Cubic RuCuAl6 from first principles

RuCuAl6 was modelled from AgCuAl6 (Fm-3m; itself made from CuAl3 by substitution) by replacing Ag by Ru.

Method
Our DFT code relaxed the cell in r2SCAN, with our DFT code's soft PAW datasets, plane waves to 500 eV, Gaussian smearing of 0.1 eV. A copy was also relaxed with the hybrid HSE06 (our DFT code) and PBEsol (our DFT code).

Computing times, on virtual CPUs of a shared AMD EPYC server
Method | k-points | One run
r2SCAN (our DFT code) | 8×8×8 | 20 s on 1 CPU
PBEsol (our DFT code) | 8×8×8 | 12 s on 1 CPU
TM (VASP) | 8×8×8 | not given
SCAN (GPAW) | 8×8×8 | not given
HSE03 (our DFT code) | 7×7×7 | 29 s on 4 CPUs
HSE06 (our DFT code) | 7×7×7 | 33 s on 4 CPUs
One run is the wall time to compute the 8-atom cell from scratch, at fixed geometry with those k-points, plus any analysis of its bands, orbitals and charges, which differs between methods.

The resistivity is only the part that phonons cause in a perfect, ordered crystal, by the Boltzmann equation with harmonic phonons and no thermal expansion. In tests, half of 74 compounds measured 1.1 to 2 times r2SCAN's value, or 1.2 to 2.1 times PBEsol's, in part from their defects. A quarter measured more, carbides often several times as much, and a few about a third less than was computed. HSE06 tends to make a metal's bands too wide and its moments too large, so a GGA is often nearer to measurement.

Structure
The crystal is cubic (Fm-3m). Its primitive cell in POSCAR format:
RuCuAl6
1.0
0 3.8495 3.8495
3.8495 0 3.8495
3.8495 3.8495 0
Al Cu Ru
6 1 1
Direct
0.5 0 0
0 0.5 0
0 0 0.5
0 0.5 0.5
0.5 0 0.5
0.5 0.5 0
0 0 0
0.5 0.5 0.5

Properties
Property | Method and value
Formation energy (eV/atom) | r2SCAN gives −0.207, HSE06 gives −0.203, PBEsol gives −0.173
Volume per atom (Å³) | r2SCAN gives 14.26, HSE06 gives 14.38, PBEsol gives 14.27
Resistivity from phonons at 300 K (mean over directions), in μΩ cm | r2SCAN gives 21.51, PBEsol gives 32.65
Bulk modulus (GPa) | PBEsol gives 128

It has no band gap in r2SCAN, and the states at the Fermi level are mainly Al p, Ru d and Al s. It has none in HSE03 or HSE06 either.

Stability
At 0 K, r2SCAN finds no imaginary vibration in a supercell of 64 atoms.